K6CSe (P-6m2)

This crystal was built from Li6CS (P-6m2; itself made from Li3Sb by substitution) by replacing S by Se, then replacing Li by K.

Method
PBEsol: plane-wave DFT (GPAW), gave the structure
PET-MAD-S 1.6: machine-learned potential, relaxed for itself

Computing times, on virtual CPUs of a shared server
Method | k-points | One run
PBEsol (GPAW) | 9×9×4 | 3.8 min on 2 CPUs
r2SCAN (VASP) | 9×9×4 | not given
PET-MAD-S 1.6 | n/a | under 1 s on 1 CPU
One run is the wall time to compute the 8-atom cell from scratch, at fixed geometry with those k-points, plus any analysis of its bands, orbitals and charges, which differs between methods.

A machine-learned potential finds that this structure, once disturbed, distorts and gains at least 97 meV per atom. The density of states is a broadened average over interpolated bands, and can be 20% or more from the value at the Fermi level itself. The orbitals' densities at the program's own Fermi level add up to more than the PBEsol density of states. Two such values in three are over 10% too low, and some by half. The formation energy's elemental references include diamond-cubic C.

Properties
Formation energy (eV/atom): PBEsol gives 0.271, PET-MAD-S 1.6 gives 0.148
Volume per atom (Å³): PBEsol gives 33.87, PET-MAD-S 1.6 gives 34.15
Density of states at E_F (states/eV per atom): PBEsol gives 0.44

It has no band gap in PBEsol, and the states at the Fermi level are mainly C p.

Stability
At 0 K, PET-MAD-S 1.6 finds it unstable against strain. In PBEsol it is unstable against its elements.

Structure
The crystal is hexagonal (P-6m2). Its primitive cell in extended XYZ format, in Å:
8
Lattice="5.6382 0 0 -2.8191 4.8828 0 0 0 9.8413" pbc="T T T"
K 0 3.255 6.921
K 2.819 1.628 1.609
K 0 0 0
K 0 0 4.921
K 0 3.255 2.92
K 2.819 1.628 8.232
C 0 3.255 0
Se 2.819 1.628 4.921